Relaxed structures: Pb2OF2

Films of Pb2OF2 with (100) faces were cut to different thicknesses. Each has the bulk's composition, and bare surfaces. The in-plane lattice was held at the bulk's, and all atoms relaxed.

Pb2OF2 (P42/nmc), relaxed in HSE06:
{"group": "P4_2/nmc", "origin": 2, "cell": {"a": 8.294, "c": 5.772}, "sites": [["F", "8f", 0.0359, 0.5359, 0.75], ["O", "4d", 0.25, 0.25, 0.1721], ["Pb", "8g", 0.03, 0.25, 0.9518]]}

Pb2OF2 (P42/nmc), relaxed in r2SCAN:
{"group": "P4_2/nmc", "origin": 2, "cell": {"a": 8.199, "c": 5.726}, "sites": [["F", "8f", 0.0386, 0.5386, 0.75], ["O", "4d", 0.25, 0.25, 0.1639], ["Pb", "8g", 0.0263, 0.25, 0.9426]]}

Pb2OF2 (P42/nmc), relaxed in r2SCAN+rVV10:
{"group": "P4_2/nmc", "origin": 2, "cell": {"a": 8.1, "c": 5.679}, "sites": [["F", "8f", 0.042, 0.542, 0.75], ["O", "4d", 0.25, 0.25, 0.1566], ["Pb", "8g", 0.0236, 0.25, 0.9357]]}

The (100) surface of Pb2OF2 (P42/nmc), 8.2 Å film, relaxed in HSE06:
20
Lattice="8.2936 0 0 0 5.7713 0 0 0 20.7455" pbc="T T F"
F 1.711 2.22 6.252
F 6.583 2.22 6.252
Pb 0 3.665 6.424
Pb 1.802 1.101 8.32
Pb 6.492 1.101 8.32
O 0 5.341 8.297
O 0 2.444 8.386
F 2.35 2.867 10.001
F 5.943 2.867 10.001
Pb 0 4.065 10.124
Pb 4.147 4.592 10.622
F 1.797 0.019 10.744
F 6.497 0.019 10.744
O 4.147 0.442 12.359
Pb 2.345 1.785 12.426
Pb 5.949 1.785 12.426
O 4.147 3.316 12.448
Pb 4.147 4.992 14.321
F 2.436 0.666 14.493
F 5.858 0.666 14.493

The (100) surface of Pb2OF2 (P42/nmc), 8.2 Å film, relaxed in PBEsol:
20
Lattice="8.1706 0 0 0 5.7111 0 0 0 20.7455" pbc="T T F"
F 1.765 2.197 6.324
F 6.406 2.197 6.324
Pb 0 3.603 6.462
Pb 1.818 1.042 8.348
Pb 6.352 1.042 8.348
O 0 5.22 8.283
O 0 2.361 8.428
F 2.34 2.836 9.988
F 5.83 2.836 9.988
Pb 0 3.966 10.15
Pb 4.085 4.6 10.596
F 1.745 0.019 10.757
F 6.426 0.019 10.757
O 4.085 0.494 12.317
Pb 2.267 1.814 12.397
Pb 5.904 1.814 12.397
O 4.085 3.347 12.463
Pb 4.085 4.963 14.283
F 2.32 0.659 14.422
F 5.85 0.659 14.422

The (100) surface of Pb2OF2 (P42/nmc), 8.2 Å film, relaxed in r2SCAN:
20
Lattice="8.2026 0 0 0 5.728 0 0 0 20.7455" pbc="T T F"
F 1.713 2.192 6.282
F 6.489 2.192 6.282
Pb 0 3.639 6.444
Pb 1.813 1.06 8.332
Pb 6.39 1.06 8.332
O 0 5.26 8.315
O 0 2.393 8.411
F 2.341 2.838 9.993
F 5.861 2.838 9.993
Pb 0 3.991 10.156
Pb 4.101 4.601 10.589
F 1.76 0.026 10.753
F 6.443 0.026 10.753
O 4.101 0.471 12.334
Pb 2.288 1.804 12.413
Pb 5.914 1.804 12.413
O 4.101 3.332 12.431
Pb 4.101 4.953 14.302
F 2.388 0.672 14.464
F 5.814 0.672 14.464

The (100) surface of Pb2OF2 (P42/nmc), 8.2 Å film, relaxed in r2SCAN+rVV10:
20
Lattice="8.0988 0 0 0 5.6776 0 0 0 20.7455" pbc="T T F"
F 1.734 2.176 6.318
F 6.364 2.176 6.318
Pb 0 3.603 6.465
Pb 1.817 1.022 8.341
Pb 6.282 1.022 8.341
O 0 5.174 8.322
O 0 2.335 8.422
F 2.339 2.807 9.977
F 5.76 2.807 9.977
Pb 0 3.92 10.17
Pb 4.049 4.596 10.576
F 1.711 0.031 10.769
F 6.388 0.031 10.769
O 4.049 0.504 12.324
Pb 2.232 1.817 12.404
Pb 5.866 1.817 12.404
O 4.049 3.342 12.423
Pb 4.049 4.914 14.28
F 2.315 0.663 14.427
F 5.784 0.663 14.427

The (100) surface of Pb2OF2 (P42/nmc), 12.3 Å film, relaxed in HSE06:
30
Lattice="8.2936 0 0 0 5.7713 0 0 0 24.831" pbc="T T F"
F 1.714 2.352 6.227
F 6.579 2.352 6.227
Pb 0 3.792 6.397
Pb 1.802 1.219 8.289
Pb 6.491 1.219 8.289
O 0 5.453 8.266
O 0 2.56 8.362
F 2.372 2.965 10
F 5.921 2.965 10
Pb 0 4.174 10.098
Pb 4.147 4.718 10.593
F 1.803 0.102 10.674
F 6.49 0.102 10.674
O 4.147 0.565 12.416
Pb 2.323 1.832 12.416
Pb 5.97 1.832 12.416
O 4.147 3.447 12.416
F 1.803 0.102 14.157
F 6.49 0.102 14.157
Pb 4.147 4.718 14.238
Pb 0 4.174 14.733
F 2.372 2.965 14.831
F 5.921 2.965 14.831
Pb 1.802 1.219 16.542
Pb 6.491 1.219 16.542
O 0 2.56 16.469
O 0 5.453 16.565
Pb 0 3.792 18.434
F 1.714 2.352 18.604
F 6.579 2.352 18.604

The (100) surface of Pb2OF2 (P42/nmc), 12.3 Å film, relaxed in PBEsol:
30
Lattice="8.1706 0 0 0 5.7111 0 0 0 24.831" pbc="T T F"
F 1.765 2.343 6.324
F 6.406 2.343 6.324
Pb 0 3.746 6.464
Pb 1.817 1.174 8.345
Pb 6.353 1.174 8.345
O 0 5.349 8.29
O 0 2.495 8.432
F 2.353 2.936 10.027
F 5.818 2.936 10.027
Pb 0 4.09 10.16
Pb 4.085 4.731 10.59
F 1.757 0.104 10.714
F 6.413 0.104 10.714
O 4.085 0.592 12.416
Pb 2.255 1.876 12.416
Pb 5.916 1.876 12.416
O 4.085 3.44 12.416
F 1.757 0.104 14.117
F 6.413 0.104 14.117
Pb 4.085 4.731 14.241
Pb 0 4.09 14.671
F 2.353 2.936 14.804
F 5.818 2.936 14.804
O 0 2.495 16.399
Pb 1.817 1.174 16.486
Pb 6.353 1.174 16.486
O 0 5.349 16.541
Pb 0 3.746 18.367
F 1.765 2.343 18.507
F 6.406 2.343 18.507

The (100) surface of Pb2OF2 (P42/nmc), 12.3 Å film, relaxed in r2SCAN:
30
Lattice="8.2026 0 0 0 5.728 0 0 0 24.831" pbc="T T F"
F 1.721 2.336 6.283
F 6.482 2.336 6.283
Pb 0 3.775 6.442
Pb 1.814 1.184 8.323
Pb 6.389 1.184 8.323
O 0 5.376 8.311
O 0 2.512 8.409
F 2.367 2.937 10.013
F 5.836 2.937 10.013
Pb 0 4.107 10.158
Pb 4.101 4.734 10.586
F 1.767 0.103 10.709
F 6.436 0.103 10.709
O 4.101 0.604 12.416
Pb 2.268 1.87 12.416
Pb 5.935 1.87 12.416
O 4.101 3.463 12.416
F 1.767 0.103 14.122
F 6.436 0.103 14.122
Pb 4.101 4.734 14.245
Pb 0 4.107 14.673
F 2.367 2.937 14.818
F 5.836 2.937 14.818
O 0 2.512 16.422
Pb 1.814 1.184 16.508
Pb 6.389 1.184 16.508
O 0 5.376 16.52
Pb 0 3.775 18.389
F 1.721 2.336 18.548
F 6.482 2.336 18.548

The (100) surface of Pb2OF2 (P42/nmc), 12.3 Å film, relaxed in r2SCAN+rVV10:
30
Lattice="8.0988 0 0 0 5.6776 0 0 0 24.831" pbc="T T F"
F 1.731 2.307 6.333
F 6.368 2.307 6.333
Pb 0 3.735 6.485
O 0 5.295 8.346
Pb 1.816 1.146 8.354
Pb 6.282 1.146 8.354
O 0 2.459 8.443
F 2.364 2.917 10.012
F 5.735 2.917 10.012
Pb 0 4.04 10.198
Pb 4.049 4.738 10.587
F 1.716 0.114 10.747
F 6.383 0.114 10.747
O 4.049 0.645 12.416
Pb 2.215 1.899 12.416
Pb 5.884 1.899 12.416
O 4.049 3.477 12.416
F 1.716 0.114 14.084
F 6.383 0.114 14.084
Pb 4.049 4.738 14.244
Pb 0 4.04 14.633
F 2.364 2.917 14.819
F 5.735 2.917 14.819
O 0 2.459 16.388
Pb 1.816 1.146 16.477
Pb 6.282 1.146 16.477
O 0 5.295 16.485
Pb 0 3.735 18.346
F 1.731 2.307 18.498
F 6.368 2.307 18.498

The (100) surface of Pb2OF2 (P42/nmc), 16.3 Å film, relaxed in HSE06:
40
Lattice="8.2936 0 0 0 5.7713 0 0 0 28.9166" pbc="T T F"
F 1.723 2.23 6.207
F 6.571 2.23 6.207
Pb 0 3.664 6.373
O 0 5.314 8.237
Pb 1.804 1.086 8.261
Pb 6.489 1.086 8.261
O 0 2.422 8.335
F 2.377 2.828 9.968
F 5.916 2.828 9.968
Pb 0 4.04 10.069
Pb 4.147 4.589 10.562
F 1.803 5.731 10.647
F 6.491 5.731 10.647
O 4.147 0.439 12.39
Pb 2.323 1.708 12.384
Pb 5.97 1.708 12.384
O 4.147 3.323 12.385
F 1.782 0.005 14.165
F 6.512 0.005 14.165
Pb 4.147 4.601 14.209
Pb 0 4.056 14.707
F 2.365 2.88 14.752
F 5.929 2.88 14.752
Pb 1.824 1.178 16.532
Pb 6.47 1.178 16.532
O 0 2.447 16.527
O 0 5.334 16.532
F 2.344 2.926 18.27
F 5.95 2.926 18.27
Pb 0 4.068 18.354
Pb 4.147 4.617 18.847
F 1.77 0.058 18.949
F 6.524 0.058 18.949
O 4.147 0.463 20.582
Pb 2.343 1.8 20.656
Pb 5.951 1.8 20.656
O 4.147 3.343 20.679
Pb 4.147 4.993 22.543
F 2.424 0.656 22.709
F 5.87 0.656 22.709

The (100) surface of Pb2OF2 (P42/nmc), 16.3 Å film, relaxed in PBEsol:
40
Lattice="8.1706 0 0 0 5.7111 0 0 0 28.9166" pbc="T T F"
F 1.766 2.203 6.325
F 6.405 2.203 6.325
Pb 0 3.606 6.464
Pb 1.818 1.034 8.345
Pb 6.353 1.034 8.345
O 0 5.209 8.29
O 0 2.355 8.432
F 2.356 2.799 10.023
F 5.814 2.799 10.023
Pb 0 3.951 10.159
Pb 4.085 4.598 10.591
F 1.756 5.673 10.715
F 6.414 5.673 10.715
O 4.085 0.461 12.42
Pb 2.256 1.748 12.413
Pb 5.915 1.748 12.413
O 4.085 3.313 12.417
F 1.743 0.005 14.158
F 6.428 0.005 14.158
Pb 4.085 4.608 14.247
Pb 0 3.959 14.67
F 2.342 2.85 14.758
F 5.828 2.85 14.758
Pb 1.83 1.107 16.503
Pb 6.341 1.107 16.503
O 0 2.394 16.496
O 0 5.254 16.5
F 2.329 2.893 18.201
F 5.841 2.893 18.201
Pb 0 3.968 18.326
Pb 4.085 4.616 18.758
F 1.729 0.057 18.894
F 6.442 0.057 18.894
O 4.085 0.5 20.485
Pb 2.267 1.821 20.571
Pb 5.903 1.821 20.571
O 4.085 3.357 20.627
Pb 4.085 4.961 22.452
F 2.32 0.652 22.592
F 5.851 0.652 22.592

The (100) surface of Pb2OF2 (P42/nmc), 16.3 Å film, relaxed in r2SCAN:
40
Lattice="8.2026 0 0 0 5.728 0 0 0 28.9166" pbc="T T F"
F 1.718 2.196 6.275
F 6.485 2.196 6.275
Pb 0 3.637 6.436
Pb 1.814 1.049 8.318
Pb 6.389 1.049 8.318
O 0 5.243 8.305
O 0 2.379 8.404
F 2.37 2.808 10.003
F 5.832 2.808 10.003
Pb 0 3.975 10.152
Pb 4.101 4.61 10.58
F 1.765 5.698 10.705
F 6.438 5.698 10.705
O 4.101 0.484 12.413
Pb 2.267 1.75 12.407
Pb 5.935 1.75 12.407
O 4.101 3.345 12.41
F 1.738 0.003 14.145
F 6.464 0.003 14.145
Pb 4.101 4.618 14.245
Pb 0 3.974 14.672
F 2.363 2.861 14.771
F 5.84 2.861 14.771
Pb 1.834 1.114 16.51
Pb 6.369 1.114 16.51
O 0 2.38 16.504
O 0 5.247 16.507
F 2.336 2.894 18.212
F 5.866 2.894 18.212
Pb 0 3.982 18.336
Pb 4.101 4.617 18.765
F 1.731 0.056 18.913
F 6.472 0.056 18.913
O 4.101 0.485 20.512
Pb 2.288 1.815 20.598
Pb 5.915 1.815 20.598
O 4.101 3.349 20.612
Pb 4.101 4.955 22.481
F 2.383 0.668 22.642
F 5.819 0.668 22.642

The (100) surface of Pb2OF2 (P42/nmc), 16.3 Å film, relaxed in r2SCAN+rVV10:
40
Lattice="8.0988 0 0 0 5.6776 0 0 0 28.9166" pbc="T T F"
F 1.724 2.167 6.343
F 6.374 2.167 6.343
Pb 0 3.601 6.499
Pb 1.816 1.015 8.37
Pb 6.283 1.015 8.37
O 0 5.166 8.363
O 0 2.33 8.46
F 2.367 2.79 10.027
F 5.732 2.79 10.027
Pb 0 3.911 10.214
Pb 4.049 4.615 10.606
F 1.715 5.661 10.764
F 6.384 5.661 10.764
O 4.049 0.524 12.437
Pb 2.215 1.779 12.428
Pb 5.883 1.779 12.428
O 4.049 3.36 12.434
F 1.688 0.004 14.12
F 6.411 0.004 14.12
Pb 4.049 4.62 14.27
Pb 0 3.897 14.647
F 2.362 2.835 14.796
F 5.737 2.835 14.796
Pb 1.834 1.06 16.488
Pb 6.265 1.06 16.488
O 0 2.314 16.48
O 0 5.157 16.482
F 2.335 2.855 18.152
F 5.764 2.855 18.152
Pb 0 3.901 18.311
Pb 4.049 4.605 18.702
F 1.683 0.049 18.89
F 6.416 0.049 18.89
O 4.049 0.509 20.457
Pb 2.234 1.824 20.546
Pb 5.865 1.824 20.546
O 4.049 3.351 20.554
Pb 4.049 4.916 22.418
F 2.325 0.672 22.573
F 5.774 0.672 22.573
